Relaxed structures: TiTaO4

A uniaxial stress strained TiTaO4 along [010]. Positive strain is tensile. Indices refer to the conventional cell of the ordered crystal (Cmmm). On the tetragonal axes of the simpler crystal in which Ti and Ta aren't told apart, [010] is of the type <110>. The atoms and the rest of the lattice relaxed, so that the only stress is the imposed one.

TiTaO4 (Cmmm), -1% uniaxial strain along [010], spin-polarized, relaxed in PBE (VASP):
{"group": "Cmmm", "cell": {"a": 6.675, "b": 6.745, "c": 3.035}, "sites": [["O", "4h", 0.1991, 0, 0.5], ["O", "4i", 0, 0.3004, 0], ["Ta", "2c", 0, 0.5, 0.5], ["Ti", "2a", 0, 0, 0]]}

TiTaO4 (Cmmm), -2% uniaxial strain along [010], spin-polarized, relaxed in PBE (VASP):
{"group": "Cmmm", "cell": {"a": 6.671, "b": 6.677, "c": 3.049}, "sites": [["O", "4h", 0.1992, 0, 0.5], ["O", "4i", 0, 0.3005, 0], ["Ta", "2c", 0, 0.5, 0.5], ["Ti", "2a", 0, 0, 0]]}

TiTaO4 (Cmmm), -3% uniaxial strain along [010], spin-polarized, relaxed in PBE (VASP):
{"group": "Cmmm", "cell": {"a": 6.609, "b": 6.668, "c": 3.064}, "sites": [["O", "4g", 0.1993, 0.5, 0], ["O", "4j", 0, 0.1993, 0.5], ["Ta", "2c", 0, 0.5, 0.5], ["Ti", "2a", 0, 0, 0]]}

TiTaO4 (Cmmm), -3% uniaxial strain along [010], other dimensions held, spin-polarized, relaxed in PBE (VASP):
{"group": "Cmmm", "cell": {"a": 6.609, "b": 6.677, "c": 3.022}, "sites": [["O", "4g", 0.2011, 0.5, 0], ["O", "4j", 0, 0.1999, 0.5], ["Ta", "2c", 0, 0.5, 0.5], ["Ti", "2a", 0, 0, 0]]}
